Computed properties of Sc2Sb2SeTe5 (Pm)

Sc2Sb2SeTe5 was modelled from Bi2Sb2SeTe5 (Pm; itself made from Sb2Te3 by substitution) by replacing Bi by Sc.

We optimised the atoms and lattice with plane-wave PBE in VASP, keeping the symmetry. For comparison we relaxed it with the machine-learned potential PET-MAD-S 1.6.

Computing times, on virtual CPUs of a shared server
Method | k-points | One run
PBE (VASP) | 4×6×3 | 5.4 min on 1 CPU
PET-MAD-S 1.6 | n/a | under 1 s on 1 CPU
One run is the wall time to compute the 10-atom cell from scratch, at fixed geometry with those k-points, plus any analysis of its bands, orbitals and charges, which differs between methods.

Spin-orbit coupling is left out of the properties listed below, though the crystal holds Te.

Monoclinic, Pm (No. 6), with a = 7.267 Å, b = 4.195 Å, c = 10.656 Å, β = 103.0°
Se 1b (0.729, 1/2, 0.6847)
Sb 1a (0.398, 0, 0.1869), 1b (0.894, 1/2, 0.1908)
Te 1a (0.783, 0, 0.3560), 1a (0.221, 0, 0.6594), 1a (0.995, 0, 0.9848), 1b (0.285, 1/2, 0.3522), 1b (0.493, 1/2, 0.9784)
Sc 1a (0.611, 0, 0.8022), 1b (0.091, 1/2, 0.8045)

Sb has 6 Te at 2.96 to 3.27 Å.

Property | PBE | PET-MAD-S 1.6
Band gap (eV) | 0.83 | n/a
Formation energy (eV/atom) | −0.727 | −0.861
Volume per atom (Å³) | 31.65 | 31.02
Bulk modulus (GPa) | n/a | 28
Harmonic-mean hole mass (m_e) | 0.51 | n/a

In PBE the gap is indirect; the valence edge is mainly Te p; the conduction edge is mainly Sc d.

At 0 K, PET-MAD-S 1.6 finds no imaginary vibration in a supercell of 80 atoms.